Relaxed structures: InCl

In InCl, a fraction x of the Cl atoms was replaced by Br. Every composition used one cell of 8 atoms with 4 of these sites, and the atoms and the lattice relaxed.

InCl (started in Cmcm), relaxed in TPSSh (VASP):
{"group": "P2_1/m", "cell": {"a": 4.313, "b": 4.466, "c": 6.478, "beta": 109.36}, "sites": [["Cl", "2e", 0.3427, 0.25, 0.6858], ["In", "2e", 0.1113, 0.25, 0.2203]]}

In4BrCl3 (Cm), relaxed in PBEsol (our DFT code):
{"group": "Cm", "cell": {"a": 8.625, "b": 8.833, "c": 6.337, "beta": 110.44}, "sites": [["Br", "2a", 0.4195, 0.5, 0.6985], ["Cl", "2a", 0.4204, 0, 0.6967], ["Cl", "4b", 0.0729, 0.2433, 0.3079], ["In", "2a", 0.2882, 0.5, 0.1961], ["In", "2a", 0.2996, 0, 0.2237], ["In", "4b", 0.1975, 0.2434, 0.7846]]}

In4BrCl3 (Cm), relaxed in HSE06 (our DFT code):
{"group": "Cm", "cell": {"a": 8.968, "b": 9.136, "c": 6.68, "beta": 109.88}, "sites": [["Br", "2a", 0.4053, 0.5, 0.6927], ["Cl", "2a", 0.4294, 0, 0.6825], ["Cl", "4b", 0.074, 0.2231, 0.3176], ["In", "2a", 0.3043, 0, 0.2385], ["In", "2a", 0.3103, 0.5, 0.2142], ["In", "4b", 0.1855, 0.2435, 0.7684]]}

In2BrCl (Pm), relaxed in PBEsol (our DFT code):
{"group": "Pm", "cell": {"a": 4.387, "b": 4.439, "c": 6.349, "beta": 110.19}, "sites": [["Br", "1a", 0.352, 0, 0.7042], ["Cl", "1b", 0.654, 0.5, 0.3079], ["In", "1a", 0.1032, 0, 0.2058], ["In", "1b", 0.8908, 0.5, 0.7821]]}

In2BrCl (Pm), relaxed in rev-vdW-DF2 (VASP):
{"group": "Pm", "cell": {"a": 4.419, "b": 4.562, "c": 6.492, "beta": 109.87}, "sites": [["Br", "1b", 0.3523, 0.5, 0.7051], ["Cl", "1a", 0.6529, 0, 0.3058], ["In", "1a", 0.888, 0, 0.777], ["In", "1b", 0.1067, 0.5, 0.212]]}

In2BrCl (Pm), relaxed in TM (VASP):
{"group": "Pm", "cell": {"a": 4.261, "b": 4.565, "c": 6.331, "beta": 109.61}, "sites": [["Br", "1b", 0.3487, 0.5, 0.6966], ["Cl", "1a", 0.6564, 0, 0.3117], ["In", "1a", 0.8953, 0, 0.7919], ["In", "1b", 0.0996, 0.5, 0.1999]]}

In2BrCl (Pm), relaxed in TPSSh (VASP):
{"group": "Pm", "cell": {"a": 4.456, "b": 4.564, "c": 6.486, "beta": 110.05}, "sites": [["Br", "1a", 0.3513, 0, 0.7029], ["Cl", "1b", 0.6558, 0.5, 0.3115], ["In", "1a", 0.1048, 0, 0.2089], ["In", "1b", 0.888, 0.5, 0.7767]]}

In2BrCl (Pm), relaxed in HSE06 (our DFT code):
{"group": "Pm", "cell": {"a": 4.534, "b": 4.589, "c": 6.646, "beta": 109.87}, "sites": [["Br", "1a", 0.3483, 0, 0.6972], ["Cl", "1b", 0.6588, 0.5, 0.3172], ["In", "1a", 0.1104, 0, 0.219], ["In", "1b", 0.8826, 0.5, 0.7667]]}

In4Br3Cl (Cm), relaxed in PBEsol (our DFT code):
{"group": "Cm", "cell": {"a": 8.866, "b": 8.959, "c": 6.394, "beta": 110.75}, "sites": [["Br", "2a", 0.3186, 0, 0.3012], ["Br", "4b", 0.1738, 0.2495, 0.7036], ["Cl", "2a", 0.3289, 0.5, 0.3029], ["In", "2a", 0.4445, 0.5, 0.7727], ["In", "2a", 0.4548, 0, 0.8053], ["In", "4b", 0.0371, 0.2402, 0.2054]]}

In4Br3Cl (Cm), relaxed in HSE06 (our DFT code):
{"group": "Cm", "cell": {"a": 9.198, "b": 9.271, "c": 6.703, "beta": 110.7}, "sites": [["Br", "2a", 0.3127, 0, 0.3049], ["Br", "4b", 0.1716, 0.2547, 0.6969], ["Cl", "2a", 0.3448, 0.5, 0.3137], ["In", "2a", 0.4474, 0.5, 0.7625], ["In", "2a", 0.4492, 0, 0.786], ["In", "4b", 0.0355, 0.2387, 0.2196]]}

InBr (started in Cmcm), relaxed in TPSSh (VASP):
{"group": "P2_1/m", "cell": {"a": 4.529, "b": 4.638, "c": 6.541, "beta": 110.21}, "sites": [["Br", "2e", 0.3513, 0.25, 0.7027], ["In", "2e", 0.1059, 0.25, 0.2106]]}
